Sr2RhZn (R3m)

This crystal was derived from Sr2PtZn (R3m) by replacing Pt by Rh.

The geometry is from r2SCAN (our DFT code, 500 eV cutoff) under symmetry constraints. Values from the hybrid HSE06 (our DFT code) follow a separate relaxation.

Computing times, on virtual CPUs of a shared AMD EPYC server
Method | k-points | One run
r2SCAN (our DFT code) | 11×11×11 | 1.8 min on 1 CPU
r2SCAN+rVV10+SOC (our DFT code) | 11×11×11 | 2.6 min on 6 CPUs
HSE06 (our DFT code) | 9×9×9 | 72 s on 8 CPUs
One run is the wall time to compute the 4-atom cell from scratch, at fixed geometry with those k-points, plus any analysis of its bands, orbitals and charges, which differs between methods.

The plasma energy is the unscreened one, from the bands' slopes on the Fermi surface, which was sampled on a fine grid of its own, and not on the k-mesh. It is not the plasmon's energy, which is shifted by transitions between bands. Among metals that have been measured, Drude fits to optical data mostly come within 10% of such values for simple and noble metals. They are up to about 40% lower for transition metals and their compounds, and lower still for strongly correlated ones. The mean over directions is a root mean square. The resistivity is only the part that phonons cause in a perfect, ordered crystal, by the Boltzmann equation with harmonic phonons and no thermal expansion. In tests, half of 74 compounds measured 1.1 to 2 times r2SCAN's value, or 1.2 to 2.1 times PBEsol's, in part from their defects. A quarter measured more, carbides often several times as much, and a few about a third less than was computed. The mean over directions is the inverse of the mean conductivity, and is near a polycrystal's value. HSE06 tends to make a metal's bands too wide and its moments too large, so a GGA is often nearer to measurement.

Property | Method and value
Formation energy (eV/atom) | r2SCAN gives −0.376, HSE06 gives −0.388
Volume per atom (Å³) | r2SCAN gives 32.47, HSE06 gives 33.02
Resistivity from phonons at 300 K (mean over directions), in μΩ cm | r2SCAN gives 16.6
Drude plasma energy (mean over directions), in eV | r2SCAN gives 4.09

It has no band gap in r2SCAN. It has none in HSE06 either. Local-orbital LDA in the program SIESTA disagrees on the volume per atom, giving 29.31 Å³.

At 0 K, r2SCAN finds no imaginary vibration in a supercell of 256 atoms.

The crystal is trigonal (R3m). Its primitive cell in POSCAR format:
Sr2RhZn
1.0
-4.3339 0 0
2.167 -3.7533 0
2.167 1.2511 7.9854
Zn Sr Rh
1 2 1
Direct
0.4954 0.2477 0.743
0.9971 0.9985 0.9956
0.6605 0.8303 0.4908
0.1626 0.5813 0.744